Relaxed structures: Nb3Ru

In Nb3Ru, one Nb atom in 24 was replaced by V or Ta. All runs used one cell of 32 atoms, in which the atoms and the lattice relaxed.

Nb3Ru (Pm-3n), relaxed in HISS:
{"group": "Pm-3n", "cell": {"a": 5.108}, "sites": [["Nb", "6d", 0, 0.25, 0.5], ["Ru", "2a", 0, 0, 0]]}

V substituting for Nb in Nb3Ru (Pm-3n), 1 in 24, relaxed in r2SCAN:
{"group": "I-4m2", "cell": {"a": 10.265, "c": 10.237}, "sites": [["Nb", "2b", 0, 0, 0.5], ["Nb", "2c", 0, 0.5, 0.25], ["Nb", "2d", 0, 0.5, 0.75], ["Nb", "4e", 0, 0, 0.2437], ["Nb", "4f", 0, 0.5, 0.5], ["Nb", "16j", 0.1245, 0.248, 0.1243], ["Nb", "16j", 0.125, 0.2493, 0.625], ["Ru", "8i", 0, 0.2478, 0.8756], ["Ru", "8i", 0, 0.2496, 0.3749], ["V", "2a", 0, 0, 0]]}

V substituting for Nb in Nb3Ru (Pm-3n), 1 in 24, relaxed in PBEsol:
{"group": "I-4m2", "cell": {"a": 10.19, "c": 10.158}, "sites": [["Nb", "2b", 0, 0, 0.5], ["Nb", "2c", 0, 0.5, 0.25], ["Nb", "2d", 0, 0.5, 0.75], ["Nb", "4e", 0, 0, 0.2437], ["Nb", "4f", 0, 0.5, 0.5], ["Nb", "16j", 0.1246, 0.2481, 0.1244], ["Nb", "16j", 0.125, 0.2494, 0.625], ["Ru", "8i", 0, 0.2479, 0.8757], ["Ru", "8i", 0, 0.2497, 0.3749], ["V", "2a", 0, 0, 0]]}

V substituting for Nb in Nb3Ru (Pm-3n), 1 in 24, relaxed in HISS:
{"group": "I-4m2", "cell": {"a": 10.195, "c": 10.169}, "sites": [["Nb", "2b", 0, 0, 0.5], ["Nb", "2c", 0, 0.5, 0.25], ["Nb", "2d", 0, 0.5, 0.75], ["Nb", "4e", 0, 0, 0.2412], ["Nb", "4f", 0, 0.5, 0.5002], ["Nb", "16j", 0.1246, 0.2484, 0.1243], ["Nb", "16j", 0.1249, 0.2487, 0.6251], ["Ru", "8i", 0, 0.2478, 0.8757], ["Ru", "8i", 0, 0.2493, 0.3748], ["V", "2a", 0, 0, 0]]}

V substituting for Nb in Nb3Ru (Pm-3n), 1 in 24, relaxed in HSE06:
{"group": "I-4m2", "cell": {"a": 10.214, "c": 10.185}, "sites": [["Nb", "2b", 0, 0, 0.5], ["Nb", "2c", 0, 0.5, 0.25], ["Nb", "2d", 0, 0.5, 0.75], ["Nb", "4e", 0, 0, 0.2425], ["Nb", "4f", 0, 0.5, 0.5], ["Nb", "16j", 0.1246, 0.2481, 0.1243], ["Nb", "16j", 0.1249, 0.249, 0.625], ["Ru", "8i", 0, 0.2478, 0.8756], ["Ru", "8i", 0, 0.2495, 0.3749], ["V", "2a", 0, 0, 0]]}

Ta substituting for Nb in Nb3Ru (Pm-3n), 1 in 24, relaxed in r2SCAN:
{"group": "I-4m2", "cell": {"a": 10.277, "c": 10.298}, "sites": [["Nb", "2b", 0, 0, 0.5], ["Nb", "2c", 0, 0.5, 0.25], ["Nb", "2d", 0, 0.5, 0.75], ["Nb", "4e", 0, 0, 0.2522], ["Nb", "4f", 0, 0.5, 0.0001], ["Nb", "16j", 0.1248, 0.2492, 0.1249], ["Nb", "16j", 0.1251, 0.2502, 0.6249], ["Ru", "8i", 0, 0.2494, 0.8751], ["Ru", "8i", 0, 0.2502, 0.3752], ["Ta", "2a", 0, 0, 0]]}

Ta substituting for Nb in Nb3Ru (Pm-3n), 1 in 24, relaxed in PBEsol:
{"group": "I-4m2", "cell": {"a": 10.201, "c": 10.223}, "sites": [["Nb", "2b", 0, 0, 0.5], ["Nb", "2c", 0, 0.5, 0.25], ["Nb", "2d", 0, 0.5, 0.75], ["Nb", "4e", 0, 0, 0.2521], ["Nb", "4f", 0, 0.5, 0], ["Nb", "16j", 0.1249, 0.2494, 0.1249], ["Nb", "16j", 0.1251, 0.2502, 0.6249], ["Ru", "8i", 0, 0.2495, 0.8751], ["Ru", "8i", 0, 0.2502, 0.3751], ["Ta", "2a", 0, 0, 0]]}

Ta substituting for Nb in Nb3Ru (Pm-3n), 1 in 24, relaxed in HISS:
{"group": "I-4m2", "cell": {"a": 10.209, "c": 10.232}, "sites": [["Nb", "2b", 0, 0, 0.5], ["Nb", "2c", 0, 0.5, 0.25], ["Nb", "2d", 0, 0.5, 0.75], ["Nb", "4e", 0, 0, 0.253], ["Nb", "4f", 0, 0.5, 0.0001], ["Nb", "16j", 0.1248, 0.2491, 0.125], ["Nb", "16j", 0.1252, 0.2503, 0.6248], ["Ru", "8i", 0, 0.2494, 0.875], ["Ru", "8i", 0, 0.2502, 0.3753], ["Ta", "2a", 0, 0, 0]]}

Ta substituting for Nb in Nb3Ru (Pm-3n), 1 in 24, relaxed in HSE06:
{"group": "I-4m2", "cell": {"a": 10.227, "c": 10.249}, "sites": [["Nb", "2b", 0, 0, 0.5], ["Nb", "2c", 0, 0.5, 0.25], ["Nb", "2d", 0, 0.5, 0.75], ["Nb", "4e", 0, 0, 0.2527], ["Nb", "4f", 0, 0.5, 0.0001], ["Nb", "16j", 0.1248, 0.2492, 0.125], ["Nb", "16j", 0.1251, 0.2502, 0.6248], ["Ru", "8i", 0, 0.2495, 0.875], ["Ru", "8i", 0, 0.2502, 0.3752], ["Ta", "2a", 0, 0, 0]]}
